Relaxed structures: YCuIn5

In YCuIn5, every In atom was replaced by Al, Ga or Tl. Each began in the structure of YCuIn5, and the atoms and the lattice relaxed within its symmetry.

YCuIn5 (P4/mmm), relaxed in r2SCAN (our DFT code):
{"group": "P4/mmm", "cell": {"a": 4.637, "c": 7.53}, "sites": [["Cu", "1b", 0, 0, 0.5], ["In", "1c", 0.5, 0.5, 0], ["In", "4i", 0, 0.5, 0.3015], ["Y", "1a", 0, 0, 0]]}

YCuIn5 (P4/mmm), relaxed in mBEEF (VASP):
{"group": "P4/mmm", "cell": {"a": 4.646, "c": 7.501}, "sites": [["Cu", "1b", 0, 0, 0.5], ["In", "1c", 0.5, 0.5, 0], ["In", "4i", 0, 0.5, 0.3013], ["Y", "1a", 0, 0, 0]]}

YCuIn5 (P4/mmm), relaxed in HSEsol (our DFT code):
{"group": "P4/mmm", "cell": {"a": 4.573, "c": 7.501}, "sites": [["Cu", "1b", 0, 0, 0.5], ["In", "1c", 0.5, 0.5, 0], ["In", "4i", 0, 0.5, 0.3016], ["Y", "1a", 0, 0, 0]]}

YCuIn5 (P4/mmm), relaxed in LDA (SIESTA):
{"group": "P4/mmm", "cell": {"a": 4.551, "c": 7.376}, "sites": [["Cu", "1b", 0, 0, 0.5], ["In", "1c", 0.5, 0.5, 0], ["In", "4i", 0, 0.5, 0.2999], ["Y", "1a", 0, 0, 0]]}

YCuAl5 (P4/mmm), relaxed in mBEEF (VASP):
{"group": "P4/mmm", "cell": {"a": 4.259, "c": 6.773}, "sites": [["Al", "1c", 0.5, 0.5, 0], ["Al", "4i", 0, 0.5, 0.303], ["Cu", "1b", 0, 0, 0.5], ["Y", "1a", 0, 0, 0]]}

YCuAl5 (P4/mmm), relaxed in HSE06 (our DFT code):
{"group": "P4/mmm", "cell": {"a": 4.276, "c": 6.835}, "sites": [["Al", "1c", 0.5, 0.5, 0], ["Al", "4i", 0, 0.5, 0.3032], ["Cu", "1b", 0, 0, 0.5], ["Y", "1a", 0, 0, 0]]}

YCuAl5 (P4/mmm), relaxed in HSEsol (our DFT code):
{"group": "P4/mmm", "cell": {"a": 4.242, "c": 6.796}, "sites": [["Al", "1c", 0.5, 0.5, 0], ["Al", "4i", 0, 0.5, 0.3029], ["Cu", "1b", 0, 0, 0.5], ["Y", "1a", 0, 0, 0]]}

YCuGa5 (P4/mmm), relaxed in r2SCAN (our DFT code):
{"group": "P4/mmm", "cell": {"a": 4.296, "c": 6.779}, "sites": [["Cu", "1b", 0, 0, 0.5], ["Ga", "1c", 0.5, 0.5, 0], ["Ga", "4i", 0, 0.5, 0.3043], ["Y", "1a", 0, 0, 0]]}

YCuGa5 (P4/mmm), relaxed in PBEsol (our DFT code):
{"group": "P4/mmm", "cell": {"a": 4.262, "c": 6.745}, "sites": [["Cu", "1b", 0, 0, 0.5], ["Ga", "1c", 0.5, 0.5, 0], ["Ga", "4i", 0, 0.5, 0.3031], ["Y", "1a", 0, 0, 0]]}

YCuGa5 (P4/mmm), relaxed in mBEEF (VASP):
{"group": "P4/mmm", "cell": {"a": 4.273, "c": 6.775}, "sites": [["Cu", "1b", 0, 0, 0.5], ["Ga", "1c", 0.5, 0.5, 0], ["Ga", "4i", 0, 0.5, 0.3042], ["Y", "1a", 0, 0, 0]]}

YCuGa5 (P4/mmm), relaxed in HSEsol (our DFT code):
{"group": "P4/mmm", "cell": {"a": 4.252, "c": 6.751}, "sites": [["Cu", "1b", 0, 0, 0.5], ["Ga", "1c", 0.5, 0.5, 0], ["Ga", "4i", 0, 0.5, 0.3041], ["Y", "1a", 0, 0, 0]]}

YCuTl5 (P4/mmm), relaxed in PBEsol (our DFT code):
{"group": "P4/mmm", "cell": {"a": 4.721, "c": 7.665}, "sites": [["Cu", "1b", 0, 0, 0.5], ["Tl", "1c", 0.5, 0.5, 0], ["Tl", "4i", 0, 0.5, 0.299], ["Y", "1a", 0, 0, 0]]}

YCuTl5 (P4/mmm), relaxed in mBEEF (VASP):
{"group": "P4/mmm", "cell": {"a": 4.815, "c": 7.548}, "sites": [["Cu", "1b", 0, 0, 0.5], ["Tl", "1c", 0.5, 0.5, 0], ["Tl", "4i", 0, 0.5, 0.2976], ["Y", "1a", 0, 0, 0]]}

YCuTl5 (P4/mmm), relaxed in HSE06 (our DFT code):
{"group": "P4/mmm", "cell": {"a": 4.862, "c": 7.55}, "sites": [["Cu", "1b", 0, 0, 0.5], ["Tl", "1c", 0.5, 0.5, 0], ["Tl", "4i", 0, 0.5, 0.2965], ["Y", "1a", 0, 0, 0]]}

YCuTl5 (P4/mmm), relaxed in HSEsol (our DFT code):
{"group": "P4/mmm", "cell": {"a": 4.781, "c": 7.449}, "sites": [["Cu", "1b", 0, 0, 0.5], ["Tl", "1c", 0.5, 0.5, 0], ["Tl", "4i", 0, 0.5, 0.2969], ["Y", "1a", 0, 0, 0]]}

YCuTl5 (P4/mmm), relaxed in LDA (SIESTA):
{"group": "P4/mmm", "cell": {"a": 4.677, "c": 7.574}, "sites": [["Cu", "1b", 0, 0, 0.5], ["Tl", "1c", 0.5, 0.5, 0], ["Tl", "4i", 0, 0.5, 0.2982], ["Y", "1a", 0, 0, 0]]}

YCuTl5 (P4/mmm), held on the lattice of YCuIn5, relaxed in r2SCAN (our DFT code):
{"group": "P4/mmm", "cell": {"a": 4.637, "c": 7.529}, "sites": [["Cu", "1b", 0, 0, 0.5], ["Tl", "1c", 0.5, 0.5, 0], ["Tl", "4i", 0, 0.5, 0.2992], ["Y", "1a", 0, 0, 0]]}

YCuTl5 (P4/mmm), held on the lattice of YCuIn5, relaxed in PBEsol (our DFT code):
{"group": "P4/mmm", "cell": {"a": 4.581, "c": 7.506}, "sites": [["Cu", "1b", 0, 0, 0.5], ["Tl", "1c", 0.5, 0.5, 0], ["Tl", "4i", 0, 0.5, 0.2987], ["Y", "1a", 0, 0, 0]]}

YCuTl5 (P4/mmm), held on the lattice of YCuIn5, relaxed in mBEEF (VASP):
{"group": "P4/mmm", "cell": {"a": 4.645, "c": 7.503}, "sites": [["Cu", "1b", 0, 0, 0.5], ["Tl", "1c", 0.5, 0.5, 0], ["Tl", "4i", 0, 0.5, 0.2991], ["Y", "1a", 0, 0, 0]]}

YCuTl5 (P4/mmm), held on the lattice of YCuIn5, relaxed in HSE06 (our DFT code):
{"group": "P4/mmm", "cell": {"a": 4.652, "c": 7.551}, "sites": [["Cu", "1b", 0, 0, 0.5], ["Tl", "1c", 0.5, 0.5, 0], ["Tl", "4i", 0, 0.5, 0.2977], ["Y", "1a", 0, 0, 0]]}

YCuTl5 (P4/mmm), held on the lattice of YCuIn5, relaxed in HSEsol (our DFT code):
{"group": "P4/mmm", "cell": {"a": 4.573, "c": 7.496}, "sites": [["Cu", "1b", 0, 0, 0.5], ["Tl", "1c", 0.5, 0.5, 0], ["Tl", "4i", 0, 0.5, 0.2984], ["Y", "1a", 0, 0, 0]]}
